Relaxed structures: Ag2CuSbSe4

Films of Ag2CuSbSe4 with (100) faces were cut to different thicknesses. Each has the bulk's composition, and bare surfaces. Indices refer to the conventional cell of the ordered crystal (I-42m). The in-plane lattice was held at the bulk's, and all atoms relaxed.

The (100) surface of Ag2CuSbSe4 (I-42m), 5.7 Å film, relaxed in r2SCAN:
16
Lattice="5.7497 0 0 0 12.473 0 0 0 18.5389" pbc="T T F"
Se 1.039 5.633 6.456
Se 4.71 6.84 6.456
Sb 2.875 0 7.505
Cu 2.875 6.236 7.906
Ag 0.758 3.66 8.044
Ag 4.992 8.813 8.044
Se 1.501 1.433 9.094
Se 4.249 11.039 9.094
Se 4.376 4.803 9.445
Se 1.374 7.67 9.445
Ag 3.633 2.577 10.495
Ag 2.117 9.896 10.495
Cu 0 0 10.633
Sb 0 6.236 11.034
Se 3.914 0.603 12.083
Se 1.835 11.87 12.083

The (100) surface of Ag2CuSbSe4 (I-42m), 5.7 Å film, relaxed in PBEsol:
16
Lattice="5.736 0 0 0 12.1593 0 0 0 18.5389" pbc="T T F"
Se 1.042 5.472 6.426
Se 4.694 6.688 6.426
Sb 2.868 0 7.622
Cu 2.868 6.08 7.853
Ag 0.8 3.6 8.085
Ag 4.936 8.559 8.085
Se 1.487 1.444 9.209
Se 4.249 10.715 9.209
Se 4.355 4.635 9.33
Se 1.381 7.524 9.33
Ag 3.668 2.479 10.454
Ag 2.068 9.68 10.454
Cu 0 0 10.686
Sb 0 6.08 10.917
Se 3.91 0.608 12.113
Se 1.826 11.551 12.113

The (100) surface of Ag2CuSbSe4 (I-42m), 8.6 Å film, relaxed in r2SCAN:
24
Lattice="5.7497 0 0 0 12.473 0 0 0 21.4072" pbc="T T F"
Se 1.042 5.624 6.384
Se 4.708 6.849 6.384
Sb 2.875 0 7.739
Cu 2.875 6.236 7.906
Ag 0.883 3.786 8.188
Ag 4.866 8.687 8.188
Se 1.349 1.396 9.232
Se 4.401 11.077 9.232
Se 4.25 4.71 9.274
Se 1.5 7.763 9.274
Cu 0 0 10.704
Ag 2.875 2.966 10.704
Sb 0 6.236 10.704
Ag 2.875 9.507 10.704
Se 1.5 4.71 12.133
Se 4.25 7.763 12.133
Se 4.401 1.396 12.175
Se 1.349 11.077 12.175
Ag 4.866 3.786 13.22
Ag 0.883 8.687 13.22
Cu 2.875 6.236 13.501
Sb 2.875 0 13.668
Se 4.708 5.624 15.024
Se 1.042 6.849 15.024

The (100) surface of Ag2CuSbSe4 (I-42m), 8.6 Å film, relaxed in PBEsol:
24
Lattice="5.736 0 0 0 12.1593 0 0 0 21.4072" pbc="T T F"
Se 1.047 5.475 6.416
Se 4.689 6.684 6.416
Sb 2.868 0 7.776
Cu 2.868 6.08 7.929
Ag 0.917 3.75 8.276
Ag 4.819 8.409 8.276
Se 4.232 4.548 9.231
Se 1.504 7.611 9.231
Se 1.338 1.384 9.271
Se 4.398 10.775 9.271
Cu 0 0 10.704
Ag 2.868 2.924 10.704
Sb 0 6.08 10.704
Ag 2.868 9.235 10.704
Se 4.398 1.384 12.136
Se 1.338 10.775 12.136
Se 1.504 4.548 12.176
Se 4.232 7.611 12.176
Ag 4.819 3.75 13.131
Ag 0.917 8.409 13.131
Cu 2.868 6.08 13.479
Sb 2.868 0 13.631
Se 4.689 5.475 14.991
Se 1.047 6.684 14.991

The (100) surface of Ag2CuSbSe4 (I-42m), 11.5 Å film, relaxed in r2SCAN:
32
Lattice="5.7497 0 0 0 12.473 0 0 0 24.2754" pbc="T T F"
Se 1.039 5.626 6.447
Se 4.71 6.847 6.447
Sb 2.875 0 7.675
Cu 2.875 6.236 7.988
Ag 0.832 3.797 8.23
Ag 4.918 8.676 8.23
Se 1.294 1.367 9.132
Se 4.455 11.106 9.132
Se 4.22 4.694 9.369
Se 1.53 7.778 9.369
Cu 0 0 10.7
Ag 2.592 3.064 10.675
Ag 3.158 9.409 10.675
Sb 0 6.236 10.786
Se 4.306 1.464 11.945
Se 1.444 11.009 11.945
Se 1.431 4.773 12.33
Se 4.318 7.7 12.33
Sb 2.875 0 13.49
Ag 5.466 3.173 13.6
Cu 2.875 6.236 13.575
Ag 0.283 9.3 13.6
Se 1.345 1.542 14.906
Se 4.405 10.931 14.906
Se 4.169 4.869 15.143
Se 1.581 7.604 15.143
Ag 3.707 2.44 16.046
Ag 2.043 10.033 16.046
Cu 0 0 16.287
Sb 0 6.236 16.6
Se 3.914 0.61 17.828
Se 1.836 11.863 17.828

The (100) surface of Ag2CuSbSe4 (I-42m), 11.5 Å film, relaxed in PBEsol:
32
Lattice="5.736 0 0 0 12.1593 0 0 0 24.2754" pbc="T T F"
Se 1.034 5.463 6.495
Se 4.702 6.696 6.495
Sb 2.868 0 7.737
Cu 2.868 6.08 8.005
Ag 0.843 3.751 8.346
Ag 4.894 8.408 8.346
Se 1.249 1.326 9.184
Se 4.487 10.833 9.184
Se 4.157 4.507 9.314
Se 1.579 7.652 9.314
Ag 2.577 2.979 10.677
Sb 0 6.08 10.719
Ag 3.159 9.18 10.677
Cu 0 0 10.787
Se 4.28 1.462 11.953
Se 1.456 10.698 11.953
Se 1.412 4.618 12.322
Se 4.324 7.541 12.322
Cu 2.868 6.08 13.488
Sb 2.868 0 13.557
Ag 5.445 3.1 13.598
Ag 0.291 9.059 13.598
Se 1.289 1.573 14.961
Se 4.447 10.587 14.961
Se 4.117 4.753 15.091
Se 1.619 7.406 15.091
Ag 3.711 2.329 15.929
Ag 2.025 9.831 15.929
Cu 0 0 16.271
Sb 0 6.08 16.538
Se 3.902 0.616 17.78
Se 1.834 11.543 17.78

The (100) surface of Ag2CuSbSe4 (I-42m), 14.3 Å film, relaxed in r2SCAN:
40
Lattice="5.7497 0 0 0 12.473 0 0 0 27.1437" pbc="T T F"
Se 1.045 5.635 6.417
Se 4.705 6.838 6.417
Sb 2.875 0 7.69
Cu 2.875 6.236 7.963
Ag 0.867 3.807 8.216
Ag 4.883 8.666 8.216
Se 1.29 1.369 9.144
Se 4.46 11.104 9.144
Se 4.252 4.706 9.342
Se 1.497 7.767 9.342
Ag 2.683 3.014 10.641
Ag 3.067 9.459 10.641
Cu 0 0 10.712
Sb 0 6.236 10.787
Se 4.333 1.446 12.013
Se 1.417 11.027 12.013
Se 1.504 4.765 12.245
Se 4.246 7.708 12.245
Sb 2.875 0 13.572
Ag 0 3.027 13.572
Cu 2.875 6.236 13.572
Ag 0 9.446 13.572
Se 4.246 4.765 14.899
Se 1.504 7.708 14.899
Se 1.417 1.446 15.13
Se 4.333 11.027 15.13
Cu 0 0 16.432
Sb 0 6.236 16.357
Ag 3.067 3.014 16.503
Ag 2.683 9.459 16.503
Se 1.497 4.706 17.802
Se 4.252 7.767 17.802
Se 4.46 1.369 18
Se 1.29 11.104 18
Ag 4.883 3.807 18.928
Ag 0.867 8.666 18.928
Cu 2.875 6.236 19.18
Sb 2.875 0 19.453
Se 4.705 5.635 20.726
Se 1.045 6.838 20.726

The (100) surface of Ag2CuSbSe4 (I-42m), 14.3 Å film, relaxed in PBEsol:
40
Lattice="5.736 0 0 0 12.1593 0 0 0 27.1437" pbc="T T F"
Se 1.044 5.48 6.464
Se 4.692 6.679 6.464
Sb 2.868 0 7.753
Cu 2.868 6.08 7.99
Ag 0.894 3.774 8.334
Ag 4.842 8.385 8.334
Se 1.251 1.343 9.191
Se 4.485 10.817 9.191
Se 4.214 4.536 9.303
Se 1.522 7.623 9.303
Ag 2.665 2.951 10.643
Ag 3.071 9.208 10.643
Cu 0 0 10.774
Sb 0 6.08 10.773
Se 4.327 1.459 11.995
Se 1.41 10.7 11.995
Se 1.514 4.614 12.275
Se 4.222 7.545 12.275
Sb 2.868 0 13.572
Ag 0 2.94 13.572
Cu 2.868 6.08 13.572
Ag 0 9.219 13.572
Se 4.222 4.614 14.869
Se 1.514 7.545 14.869
Se 1.41 1.459 15.149
Se 4.327 10.7 15.149
Cu 0 0 16.369
Sb 0 6.08 16.371
Ag 3.071 2.951 16.5
Ag 2.665 9.208 16.5
Se 1.522 4.536 17.84
Se 4.214 7.623 17.84
Se 4.485 1.343 17.952
Se 1.251 10.817 17.952
Ag 4.842 3.774 18.81
Ag 0.894 8.385 18.81
Cu 2.868 6.08 19.154
Sb 2.868 0 19.391
Se 4.692 5.48 20.68
Se 1.044 6.679 20.68
